Relaxed structures: Cd4TeSSe2

Biaxial strain was applied to Cd4TeSSe2 in the (0001) plane. Positive strain is tensile. Indices refer to the conventional cell of the ordered crystal (P3m1). The atoms and the rest of the lattice relaxed, so that the only stress is the imposed one.

Cd4TeSSe2 (P3m1), relaxed in PBEsol (GPAW):
{"group": "P3m1", "cell": {"a": 4.319, "c": 28.243}, "sites": [["Cd", "1a", 0, 0, 0.2496], ["Cd", "1a", 0, 0, 0.5121], ["Cd", "1a", 0, 0, 0.7493], ["Cd", "1a", 0, 0, 0.9865], ["Cd", "1b", "1/3", "2/3", 0.1263], ["Cd", "1b", "1/3", "2/3", 0.3889], ["Cd", "1b", "1/3", "2/3", 0.6256], ["Cd", "1b", "1/3", "2/3", 0.8627], ["S", "1a", 0, 0, 0.6015], ["S", "1a", 0, 0, 0.8388], ["Se", "1b", "1/3", "2/3", 0.219], ["Se", "1b", "1/3", "2/3", 0.4816], ["Se", "1b", "1/3", "2/3", 0.7191], ["Se", "1b", "1/3", "2/3", 0.9564], ["Te", "1a", 0, 0, 0.0858], ["Te", "1a", 0, 0, 0.3486]]}

Cd4TeSSe2 (P3m1), -3% biaxial strain in the (0001) plane, relaxed in PBEsol (GPAW):
{"group": "P3m1", "cell": {"a": 4.189, "c": 29.018}, "sites": [["Cd", "1a", 0, 0, 0.2513], ["Cd", "1a", 0, 0, 0.5133], ["Cd", "1a", 0, 0, 0.7508], ["Cd", "1a", 0, 0, 0.9884], ["Cd", "1b", "1/3", "2/3", 0.128], ["Cd", "1b", "1/3", "2/3", 0.3903], ["Cd", "1b", "1/3", "2/3", 0.627], ["Cd", "1b", "1/3", "2/3", 0.8643], ["S", "1a", 0, 0, 0.5997], ["S", "1a", 0, 0, 0.8375], ["Se", "1b", "1/3", "2/3", 0.2175], ["Se", "1b", "1/3", "2/3", 0.4797], ["Se", "1b", "1/3", "2/3", 0.7175], ["Se", "1b", "1/3", "2/3", 0.9551], ["Te", "1a", 0, 0, 0.0845], ["Te", "1a", 0, 0, 0.3468]]}

Cd4TeSSe2 (P3m1), -1.5% biaxial strain in the (0001) plane, relaxed in PBEsol (GPAW):
{"group": "P3m1", "cell": {"a": 4.254, "c": 28.636}, "sites": [["Cd", "1a", 0, 0, 0.2504], ["Cd", "1a", 0, 0, 0.5128], ["Cd", "1a", 0, 0, 0.7501], ["Cd", "1a", 0, 0, 0.9874], ["Cd", "1b", "1/3", "2/3", 0.1272], ["Cd", "1b", "1/3", "2/3", 0.3897], ["Cd", "1b", "1/3", "2/3", 0.6263], ["Cd", "1b", "1/3", "2/3", 0.8634], ["S", "1a", 0, 0, 0.6006], ["S", "1a", 0, 0, 0.8382], ["Se", "1b", "1/3", "2/3", 0.2182], ["Se", "1b", "1/3", "2/3", 0.4806], ["Se", "1b", "1/3", "2/3", 0.7183], ["Se", "1b", "1/3", "2/3", 0.9557], ["Te", "1a", 0, 0, 0.0851], ["Te", "1a", 0, 0, 0.3476]]}

Cd4TeSSe2 (P3m1), +1.5% biaxial strain in the (0001) plane, relaxed in PBEsol (GPAW):
{"group": "P3m1", "cell": {"a": 4.383, "c": 27.851}, "sites": [["Cd", "1a", 0, 0, 0.2488], ["Cd", "1a", 0, 0, 0.5115], ["Cd", "1a", 0, 0, 0.7485], ["Cd", "1a", 0, 0, 0.9856], ["Cd", "1b", "1/3", "2/3", 0.1254], ["Cd", "1b", "1/3", "2/3", 0.3882], ["Cd", "1b", "1/3", "2/3", 0.6249], ["Cd", "1b", "1/3", "2/3", 0.8619], ["S", "1a", 0, 0, 0.6023], ["S", "1a", 0, 0, 0.8394], ["Se", "1b", "1/3", "2/3", 0.2197], ["Se", "1b", "1/3", "2/3", 0.4826], ["Se", "1b", "1/3", "2/3", 0.7199], ["Se", "1b", "1/3", "2/3", 0.957], ["Te", "1a", 0, 0, 0.0865], ["Te", "1a", 0, 0, 0.3495]]}

Cd4TeSSe2 (P3m1), +3% biaxial strain in the (0001) plane, relaxed in PBEsol (GPAW):
{"group": "P3m1", "cell": {"a": 4.448, "c": 27.464}, "sites": [["Cd", "1a", 0, 0, 0.2479], ["Cd", "1a", 0, 0, 0.511], ["Cd", "1a", 0, 0, 0.7478], ["Cd", "1a", 0, 0, 0.9846], ["Cd", "1b", "1/3", "2/3", 0.1243], ["Cd", "1b", "1/3", "2/3", 0.3876], ["Cd", "1b", "1/3", "2/3", 0.6243], ["Cd", "1b", "1/3", "2/3", 0.8611], ["S", "1a", 0, 0, 0.6032], ["S", "1a", 0, 0, 0.84], ["Se", "1b", "1/3", "2/3", 0.2204], ["Se", "1b", "1/3", "2/3", 0.4837], ["Se", "1b", "1/3", "2/3", 0.7208], ["Se", "1b", "1/3", "2/3", 0.9575], ["Te", "1a", 0, 0, 0.0871], ["Te", "1a", 0, 0, 0.3504]]}

Cd4TeSSe2 (P3m1), +3% biaxial strain in the (0001) plane, other dimensions held, relaxed in PBEsol (GPAW):
{"group": "P3m1", "cell": {"a": 4.448, "c": 28.243}, "sites": [["Cd", "1a", 0, 0, 0.2489], ["Cd", "1a", 0, 0, 0.5113], ["Cd", "1a", 0, 0, 0.7486], ["Cd", "1a", 0, 0, 0.986], ["Cd", "1b", "1/3", "2/3", 0.1253], ["Cd", "1b", "1/3", "2/3", 0.3879], ["Cd", "1b", "1/3", "2/3", 0.6251], ["Cd", "1b", "1/3", "2/3", 0.8624], ["S", "1a", 0, 0, 0.6017], ["S", "1a", 0, 0, 0.8392], ["Se", "1b", "1/3", "2/3", 0.2196], ["Se", "1b", "1/3", "2/3", 0.4822], ["Se", "1b", "1/3", "2/3", 0.7198], ["Se", "1b", "1/3", "2/3", 0.9572], ["Te", "1a", 0, 0, 0.087], ["Te", "1a", 0, 0, 0.3496]]}
